Relaxed structures: LuScB2O6

In LuScB2O6, one Lu atom in 4 was replaced by Ca or Ti. All runs used one cell of 40 atoms, in which the atoms and the lattice relaxed.

LuScB2O6 (R-3), relaxed in PBE (VASP):
{"group": "R-3", "cell": {"a": 4.881, "c": 15.913}, "sites": [["B", "6c", 0, 0, 0.2536], ["Lu", "3b", 0, 0, 0.5], ["O", "18f", 0.0137, 0.7227, 0.7474], ["Sc", "3a", 0, 0, 0]]}

Ca substituting for Lu in LuScB2O6 (R-3), 1 in 4, spin-polarized, relaxed in PBE (VASP):
{"group": "R-3", "cell": {"a": 9.784, "c": 16.058}, "sites": [["B", "6c", 0, 0, 0.2531], ["B", "18f", 0.0019, 0.4999, 0.7452], ["Ca", "3b", 0, 0, 0.5], ["Lu", "9d", 0, 0.5, 0.5], ["O", "18f", 0.006, 0.3622, 0.2518], ["O", "18f", 0.0068, 0.8616, 0.2518], ["O", "18f", 0.0218, 0.8212, 0.591], ["O", "18f", 0.0266, 0.1848, 0.0812], ["Sc", "3a", 0, 0, 0], ["Sc", "9e", 0, 0.5, 0]]}

Ti substituting for Lu in LuScB2O6 (R-3), 1 in 4, spin-polarized, relaxed in PBE (VASP):
{"group": "R-3", "cell": {"a": 9.701, "c": 15.763}, "sites": [["B", "6c", 0, 0, 0.2547], ["B", "18f", 0.0057, 0.501, 0.2513], ["Lu", "9d", 0, 0.5, 0.5], ["O", "18f", 0.0059, 0.8603, 0.2534], ["O", "18f", 0.007, 0.359, 0.2532], ["O", "18f", 0.0205, 0.8346, 0.5804], ["O", "18f", 0.0308, 0.1928, 0.0806], ["Sc", "3a", 0, 0, 0], ["Sc", "9e", 0, 0.5, 0], ["Ti", "3b", 0, 0, 0.5]]}
